Relaxed structures: In3Ga2P2As3

The amount of Te in In3Ga2P2As3 was varied, by putting it in place of one As atom (site 3 of 3) in cells of 30 and 20 atoms. In each cell the atoms and the lattice relaxed.

In3Ga2P2As3 (R3m), relaxed in PBEsol (VASP):
{"group": "R3m", "cell": {"a": 4.123, "c": 50.717}, "sites": [["As", "3a", 0, 0, 0.1982], ["As", "3a", 0, 0, 0.3968], ["As", "3a", 0, 0, 0.8015], ["Ga", "3a", 0, 0, 0.15], ["Ga", "3a", 0, 0, 0.3486], ["In", "3a", 0, 0, 0.551], ["In", "3a", 0, 0, 0.7496], ["In", "3a", 0, 0, 0.9515], ["P", "3a", 0, 0, 0.0019], ["P", "3a", 0, 0, 0.601]]}

In3Ga2P2As3 (R3m), relaxed in rev-vdW-DF2 (CP2K):
{"group": "R3m", "cell": {"a": 4.187, "c": 51.494}, "sites": [["As", "3a", 0, 0, 0.1984], ["As", "3a", 0, 0, 0.6033], ["As", "3a", 0, 0, 0.8016], ["Ga", "3a", 0, 0, 0.6517], ["Ga", "3a", 0, 0, 0.8498], ["In", "3a", 0, 0, 0.0486], ["In", "3a", 0, 0, 0.2504], ["In", "3a", 0, 0, 0.4489], ["P", "3a", 0, 0, 0.399], ["P", "3a", 0, 0, 0.9983]]}

Te substituting for As (site 3 of 3) in In3Ga2P2As3 (R3m), 11.1% Te, relaxed in PBEsol (VASP):
30
Lattice="-0.015 7.1876 -0.0032 -6.2471 3.6068 -0.0063 -2.0693 1.1947 17.062" pbc="T T T"
In -2.079 3.594 2.415
In -4.172 7.201 2.409
In -6.265 10.79 2.406
P -4.167 2.406 3.285
P -6.253 6.003 3.282
P -2.095 5.995 3.285
In -6.413 6.095 5.792
In -1.923 6.086 5.793
In -4.175 9.399 5.79
Te -4.17 4.801 6.926
As -6.257 8.4 6.954
As -2.098 8.389 6.957
Ga -6.245 8.391 9.447
Ga -2.07 1.195 9.454
Ga -4.159 4.794 9.644
As -2.062 3.584 10.209
As -4.169 7.217 10.207
As -6.277 10.779 10.204
In -2.061 3.583 12.866
In -4.157 7.198 12.863
In -6.255 10.778 12.86
As -4.153 2.406 13.83
As -6.233 5.992 13.824
As -2.087 5.983 13.83
Ga -4.151 2.398 16.289
Ga -6.237 5.994 16.282
Ga -2.079 5.985 16.289
P -2.07 1.198 16.932
P -4.162 4.796 16.933
P -6.247 8.39 16.926

Te substituting for As (site 3 of 3) in In3Ga2P2As3 (R3m), 16.7% Te, relaxed in PBEsol (VASP):
20
Lattice="-2.0724 3.5895 0 2.0724 3.5895 0 0 -2.393 -34.5958" pbc="T T T"
P 0 4.786 -34.522
In 0 4.786 -31.962
P 0 0 -31.102
In 0 0 -28.563
As 0 2.393 -27.588
Ga 0 2.393 -25.141
As 0 4.786 -24.388
In 0 4.786 -21.758
As 0 0 -20.776
Ga 0 0 -18.332
P 0 2.393 -17.673
In 0 2.393 -15.139
P 0 4.786 -14.236
In 0 4.786 -11.698
Te 0 0 -10.132
Ga 0 0 -7.328
As 0 2.393 -6.672
In 0 2.393 -3.999
As 0 4.786 -3.035
Ga 0 4.786 -0.562

Te substituting for As (site 3 of 3) in In3Ga2P2As3 (R3m), 16.7% Te, relaxed in rev-vdW-DF2 (CP2K):
20
Lattice="-2.1103 3.6552 0 2.1103 3.6552 0 0 -2.4368 -35.0855" pbc="T T T"
P 0 4.874 -34.991
In 0 4.874 -32.393
P 0 0 -31.532
In 0 0 -28.956
As 0 2.437 -27.981
Ga 0 2.437 -25.496
As 0 4.874 -24.741
In 0 4.874 -22.072
As 0 0 -21.085
Ga 0 0 -18.608
P 0 2.437 -17.93
In 0 2.437 -15.358
P 0 4.874 -14.447
In 0 4.874 -11.869
Te 0 0 -10.308
Ga 0 0 -7.438
As 0 2.437 -6.771
In 0 2.437 -4.039
As 0 4.874 -3.065
Ga 0 4.874 -0.547
